Hexagonal Co2AsTe2 from first principles

The starting structure is a calculated one, made by putting other elements into a structure from the Materials Project or the Crystallography Open Database and relaxing it with the learned potential PET-OMat.

How was it computed?
We optimised the atoms and lattice with plane-wave r2SCAN+D3(BJ) in our DFT code, keeping the symmetry. We then ran the hybrid HSE06+D3(BJ) (our DFT code) on the result. For comparison we relaxed it with rVV10 (our DFT code).

Computing times, on virtual CPUs of a shared AMD EPYC server
Method | k-points | One run
r2SCAN+D3(BJ) (our DFT code) | 10×10×2 | 65 s on 1 CPU
r2SCAN+D3(BJ) (GPAW) | 10×10×2 | not given
rVV10 (our DFT code) | 10×10×2 | 47 s on 1 CPU
r2SCAN+rVV10 (our DFT code) | 10×10×2 | 51 s on 1 CPU
HSE06+D3(BJ) (our DFT code) | 10×10×2 | 58 s on 8 CPUs
HSE03 (our DFT code) | 10×10×2 | 49 s on 8 CPUs
PBEsol+DMFT (w2dynamics) | 10×10×2 | not given
One run is the wall time to compute the 10-atom cell from scratch, at fixed geometry with those k-points, plus any analysis of its bands, orbitals and charges, which differs between methods. DMFT's k-points and times are for primitive cells, which can have fewer atoms, and one run covers its bands and all the iterations of its loop.

The properties listed below are for a state with no moment on Co. HSE06+D3(BJ) tends to make a metal's bands too wide and its moments too large, so a GGA is often nearer to measurement. The density of states is a broadened average over interpolated bands, and can be 20% or more from the value at the Fermi level itself. The k-mesh alone can make changes of about 3% in the density of states, so its trend here is hardly resolved.

What does the calculation predict?
Formation energy (eV/atom): r2SCAN+D3(BJ) gives −0.183, rVV10 gives −0.151
Volume per atom (Å³): r2SCAN+D3(BJ) gives 18.74, rVV10 gives 19.99
Bulk modulus (GPa): rVV10 gives 61
Density of states at E_F (states/eV per atom): r2SCAN+D3(BJ) gives 0.46, HSE06+D3(BJ) gives 0.23, rVV10 gives 0.56
Shear modulus (GPa): rVV10 gives 29

It has no band gap in r2SCAN+D3(BJ). It has none in HSE06+D3(BJ) or HSE03 either. Dynamical mean-field theory (PBEsol+DMFT in w2dynamics; U = 7.3 eV and J = 0.88 eV on Co d; a static U of 2 eV on As p and 2 eV on Te p) describes the paramagnet at 600 K. Such results depend on U and J, and some true Mott insulators stay metals. The paramagnet is a Fermi liquid. It has a mass enhancement of 1.2 and no large unscreened d moment.

What is known of its stability?
At 0 K, rVV10 finds no imaginary vibration at the zone centre.

Where are the atoms?
The crystal is hexagonal (P63/mmc). Its primitive cell in extended XYZ format, in Å:
10
Lattice="3.6575 0 0 -1.8287 3.1674 0 0 0 16.1782" pbc="T T T"
Co 0 0 2.832
Co 0 0 13.346
Co 0 0 10.921
Co 0 0 5.257
As 0 2.112 4.045
As 1.829 1.056 12.134
Te 0 2.112 9.576
Te 1.829 1.056 6.602
Te 1.829 1.056 1.487
Te 0 2.112 14.692